Crystal record: CuBeP (P4/nmm)

This crystal was derived from LiBeP (P4/nmm) by replacing Li by Cu.

Method
Structure relaxed by PBE in the program VASP. Relaxed separately: the machine-learned potential PET-OMat-S.

Computing times, on virtual CPUs of a shared server
Method | k-points | One run
PBE (VASP) | 10×10×6 | 2.3 min on 1 CPU
PET-OMat-S | n/a | under 1 s on 1 CPU
One run is the wall time to compute the 6-atom cell from scratch, at fixed geometry with those k-points, plus any analysis of its bands, orbitals and charges, which differs between methods.

A machine-learned potential finds that this structure, once disturbed, distorts and gains at least 75 meV per atom. The density of states is a broadened average over interpolated bands, and can be 20% or more from the value at the Fermi level itself. The formation energy's elemental references include orthorhombic P.

Structure
The crystal is tetragonal (P4/nmm). Its primitive cell in extended XYZ format, in Å:
6
Lattice="3.5416 0 0 0 3.5416 0 0 0 5.8225" pbc="T T T"
Cu 1.771 0 2.195
Cu 0 1.771 3.628
Be 1.771 1.771 0
Be 0 0 0
P 1.771 0 4.482
P 0 1.771 1.341

Properties
Formation energy (eV/atom): PBE gives −0.050, PET-OMat-S gives −0.064
Volume per atom (Å³): PBE gives 12.17, PET-OMat-S gives 11.97
Density of states at E_F (states/eV per atom): PBE gives 0.16
Highest phonon at Γ (cm⁻¹): PBE gives 530, PET-OMat-S gives 532

It has no band gap in PBE, and the states at the Fermi level are mainly P p and Cu d.

Stability
At 0 K, PBE finds it unstable, with imaginary vibration at the zone centre (down to 87i cm⁻¹).